Relaxed structures: TiSn2SSe5

In a sheet of TiSn2SSe5, every Ti atom was replaced by Zr or Nb. Each began in the structure of TiSn2SSe5, and the atoms and the in-plane lattice relaxed within its symmetry.

A sheet of TiSn2SSe5, relaxed in PBE (GPAW):
9
Lattice="10.0896 0.0095 0 -0.6794 3.6304 0 0 0 16.1612" pbc="T T F"
Se 2.061 0.386 6.485
Se 8.748 1.637 6.504
S 5.069 2.828 6.585
Sn 6.509 1.218 8.012
Ti 0.005 0.001 8.054
Sn 2.912 2.424 8.065
Se 0.624 1.996 9.579
Se 7.373 3.259 9.601
Se 4.339 0.812 9.683

A sheet of ZrSn2SSe5, relaxed in PBE (GPAW):
9
Lattice="10.1586 -0.036 0 -0.7006 3.7433 0 0 0 16.266" pbc="T T F"
Se 2.232 0.418 6.473
Se 8.707 1.629 6.475
S 5.134 2.898 6.701
Zr -0.001 0 8.04
Sn 6.531 1.222 8.144
Sn 2.935 2.487 8.085
Se 0.672 2.063 9.648
Se 4.311 0.807 9.713
Se 7.31 3.305 9.709

A sheet of NbSn2SSe5, relaxed in PBE (GPAW):
9
Lattice="10.2762 0.0304 0 -0.6845 3.6574 0 0 0 16.2498" pbc="T T F"
S 5.112 2.849 6.421
Se 1.908 0.357 6.594
Se 9.035 1.691 6.723
Sn 6.588 1.233 7.817
Sn 3.008 2.456 7.955
Nb 9.58 3.686 8.465
Se 4.474 0.837 9.55
Se 7.422 3.282 9.59
Se 0.832 2.048 9.801

A sheet of ZrSn2SSe5, held on the lattice of TiSn2SSe5, relaxed in PBE (GPAW):
9
Lattice="10.0888 0.0087 0 -0.6796 3.6315 0 0 0 16.1612" pbc="T T F"
Se 2.26 0.423 6.398
Se 8.601 1.61 6.352
S 5.096 2.833 6.685
Zr 0.015 0.003 7.872
Sn 2.912 2.424 8.097
Sn 6.472 1.211 8.158
Se 0.648 2.001 9.583
Se 7.346 3.254 9.67
Se 4.287 0.802 9.753
